Relaxed structures: Ba2LaRuO6

In Ba2LaRuO6, one La atom in 4 was replaced by Sr, Zr or Hf. All runs used one cell of 40 atoms, in which the atoms and the lattice relaxed.

Sr substituting for La in Ba2LaRuO6 (P-1), 1 in 4, spin-polarized, not the ground state, relaxed in r2SCAN:
{"group": "P-1", "cell": {"a": 8.571, "b": 8.573, "c": 10.431, "alpha": 113.53, "beta": 114.23, "gamma": 90.78}, "sites": [["Ba", "2i", 0.1236, 0.6307, 0.7544], ["Ba", "2i", 0.1254, 0.1209, 0.7499], ["Ba", "2i", 0.3704, 0.375, 0.2501], ["Ba", "2i", 0.3722, 0.8722, 0.2445], ["La", "1e", 0.5, 0.5, 0], ["La", "2i", 0.2503, 0.7503, 0.5], ["O", "2i", 0.0084, 0.2318, 0.4712], ["O", "2i", 0.0123, 0.2927, 0.03], ["O", "2i", 0.0864, 0.641, 0.2257], ["O", "2i", 0.1675, 0.1127, 0.2793], ["O", "2i", 0.2368, 0.463, 0.4715], ["O", "2i", 0.2418, 0.5169, 0.0291], ["O", "2i", 0.2627, 0.981, 0.9697], ["O", "2i", 0.2647, 0.0389, 0.5316], ["O", "2i", 0.3341, 0.3909, 0.726], ["O", "2i", 0.416, 0.8613, 0.7744], ["O", "2i", 0.4869, 0.2129, 0.9712], ["O", "2i", 0.4928, 0.2699, 0.5319], ["Ru", "1c", 0, 0.5, 0], ["Ru", "1d", 0.5, 0, 0], ["Ru", "2i", 0.2503, 0.2499, 0.5001], ["Sr", "1a", 0, 0, 0]]}

Sr substituting for La in Ba2LaRuO6 (P-1), 1 in 4, spin-polarized, not the ground state, relaxed in PBEsol:
{"group": "P-1", "cell": {"a": 8.502, "b": 8.509, "c": 10.323, "alpha": 113.19, "beta": 114.26, "gamma": 90.98}, "sites": [["Ba", "2i", 0.1227, 0.631, 0.755], ["Ba", "2i", 0.1263, 0.12, 0.749], ["Ba", "2i", 0.3693, 0.3756, 0.251], ["Ba", "2i", 0.373, 0.8714, 0.2436], ["La", "1e", 0.5, 0.5, 0], ["La", "2i", 0.2504, 0.7504, 0.5], ["O", "2i", 0.0061, 0.2272, 0.4673], ["O", "2i", 0.016, 0.2941, 0.0347], ["O", "2i", 0.0832, 0.6438, 0.2259], ["O", "2i", 0.1721, 0.111, 0.2794], ["O", "2i", 0.234, 0.4621, 0.4686], ["O", "2i", 0.244, 0.5213, 0.0324], ["O", "2i", 0.2593, 0.9756, 0.9645], ["O", "2i", 0.268, 0.0401, 0.5353], ["O", "2i", 0.3301, 0.3922, 0.7261], ["O", "2i", 0.4208, 0.8603, 0.7742], ["O", "2i", 0.4839, 0.2122, 0.9685], ["O", "2i", 0.4955, 0.2748, 0.5365], ["Ru", "1c", 0, 0.5, 0], ["Ru", "1d", 0.5, 0, 0], ["Ru", "2i", 0.2505, 0.2499, 0.5004], ["Sr", "1a", 0, 0, 0]]}

Zr substituting for La in Ba2LaRuO6 (P-1), 1 in 4, spin-polarized, not the ground state, relaxed in r2SCAN:
{"group": "P-1", "cell": {"a": 8.459, "b": 8.462, "c": 10.402, "alpha": 113.91, "beta": 113.98, "gamma": 90.01}, "sites": [["Ba", "2i", 0.1225, 0.6302, 0.756], ["Ba", "2i", 0.1268, 0.123, 0.7561], ["Ba", "2i", 0.3667, 0.8727, 0.2435], ["Ba", "2i", 0.3698, 0.3663, 0.2439], ["La", "1e", 0.5, 0.5, 0], ["La", "2i", 0.2499, 0.7498, 0.4998], ["O", "2i", 0.0095, 0.7463, 0.0013], ["O", "2i", 0.0196, 0.2846, 0.4912], ["O", "2i", 0.119, 0.6116, 0.2272], ["O", "2i", 0.1201, 0.1244, 0.2456], ["O", "2i", 0.2047, 0.0169, 0.4869], ["O", "2i", 0.2256, 0.486, 0.9946], ["O", "2i", 0.2555, 0.01, 0.0024], ["O", "2i", 0.284, 0.4712, 0.4897], ["O", "2i", 0.3634, 0.357, 0.7188], ["O", "2i", 0.3837, 0.8892, 0.7735], ["O", "2i", 0.4683, 0.2031, 0.4838], ["O", "2i", 0.4874, 0.77, 0.9978], ["Ru", "1c", 0, 0.5, 0], ["Ru", "1d", 0.5, 0, 0], ["Ru", "2i", 0.2464, 0.2459, 0.4921], ["Zr", "1a", 0, 0, 0]]}

Zr substituting for La in Ba2LaRuO6 (P-1), 1 in 4, spin-polarized, not the ground state, relaxed in PBEsol:
{"group": "P-1", "cell": {"a": 8.395, "b": 8.396, "c": 10.276, "alpha": 113.64, "beta": 113.79, "gamma": 90.24}, "sites": [["Ba", "2i", 0.1215, 0.6316, 0.7557], ["Ba", "2i", 0.1295, 0.1246, 0.7551], ["Ba", "2i", 0.3662, 0.8714, 0.2426], ["Ba", "2i", 0.369, 0.3648, 0.2451], ["La", "1e", 0.5, 0.5, 0], ["La", "2i", 0.25, 0.7495, 0.4997], ["O", "2i", 0.0126, 0.7494, 0.0085], ["O", "2i", 0.0251, 0.2909, 0.5023], ["O", "2i", 0.1144, 0.1334, 0.2465], ["O", "2i", 0.1334, 0.6011, 0.2272], ["O", "2i", 0.1984, 0.0111, 0.4776], ["O", "2i", 0.2183, 0.4802, 0.9795], ["O", "2i", 0.2588, 0.0122, 0.0079], ["O", "2i", 0.2912, 0.4756, 0.4989], ["O", "2i", 0.3734, 0.3444, 0.7199], ["O", "2i", 0.3771, 0.9039, 0.7724], ["O", "2i", 0.4646, 0.1973, 0.4742], ["O", "2i", 0.4797, 0.7629, 0.9831], ["Ru", "1c", 0, 0.5, 0], ["Ru", "1d", 0.5, 0, 0], ["Ru", "2i", 0.247, 0.2446, 0.4918], ["Zr", "1a", 0, 0, 0]]}

Hf substituting for La in Ba2LaRuO6 (P-1), 1 in 4, spin-polarized, not the ground state, relaxed in r2SCAN:
{"group": "P-1", "cell": {"a": 8.452, "b": 8.455, "c": 10.401, "alpha": 113.93, "beta": 113.97, "gamma": 90.0}, "sites": [["Ba", "2i", 0.1227, 0.1269, 0.7566], ["Ba", "2i", 0.1261, 0.6341, 0.7565], ["Ba", "2i", 0.3659, 0.3696, 0.2436], ["Ba", "2i", 0.37, 0.8774, 0.2436], ["Hf", "1a", 0, 0, 0], ["La", "1e", 0.5, 0.5, 0], ["La", "2i", 0.2499, 0.7499, 0.4999], ["O", "2i", 0.0084, 0.2526, 0.9996], ["O", "2i", 0.0159, 0.2034, 0.4847], ["O", "2i", 0.1104, 0.6128, 0.2272], ["O", "2i", 0.1238, 0.1226, 0.2442], ["O", "2i", 0.205, 0.4705, 0.4881], ["O", "2i", 0.2299, 0.5128, 0.0032], ["O", "2i", 0.252, 0.9907, 0.9985], ["O", "2i", 0.2826, 0.0173, 0.4874], ["O", "2i", 0.3566, 0.3583, 0.7183], ["O", "2i", 0.3888, 0.8875, 0.7736], ["O", "2i", 0.4708, 0.2837, 0.4893], ["O", "2i", 0.4891, 0.2292, 0.0006], ["Ru", "1c", 0, 0.5, 0], ["Ru", "1d", 0.5, 0, 0], ["Ru", "2i", 0.2456, 0.2458, 0.4917]]}

Hf substituting for La in Ba2LaRuO6 (P-1), 1 in 4, spin-polarized, not the ground state, relaxed in PBEsol:
{"group": "P-1", "cell": {"a": 8.388, "b": 8.389, "c": 10.28, "alpha": 113.66, "beta": 113.81, "gamma": 90.2}, "sites": [["Ba", "2i", 0.1213, 0.6316, 0.756], ["Ba", "2i", 0.1293, 0.1241, 0.7555], ["Ba", "2i", 0.366, 0.8715, 0.2425], ["Ba", "2i", 0.3689, 0.3647, 0.2446], ["Hf", "1a", 0, 0, 0], ["La", "1e", 0.5, 0.5, 0], ["La", "2i", 0.25, 0.7495, 0.4998], ["O", "2i", 0.0126, 0.7502, 0.0075], ["O", "2i", 0.024, 0.2909, 0.5002], ["O", "2i", 0.1147, 0.1316, 0.2453], ["O", "2i", 0.1315, 0.6024, 0.2272], ["O", "2i", 0.198, 0.0116, 0.4786], ["O", "2i", 0.2195, 0.4802, 0.9816], ["O", "2i", 0.2571, 0.0124, 0.0071], ["O", "2i", 0.2911, 0.4747, 0.4972], ["O", "2i", 0.3717, 0.346, 0.7194], ["O", "2i", 0.3781, 0.902, 0.7725], ["O", "2i", 0.4652, 0.1968, 0.4754], ["O", "2i", 0.48, 0.7638, 0.985], ["Ru", "1c", 0, 0.5, 0], ["Ru", "1d", 0.5, 0, 0], ["Ru", "2i", 0.2468, 0.2445, 0.4915]]}
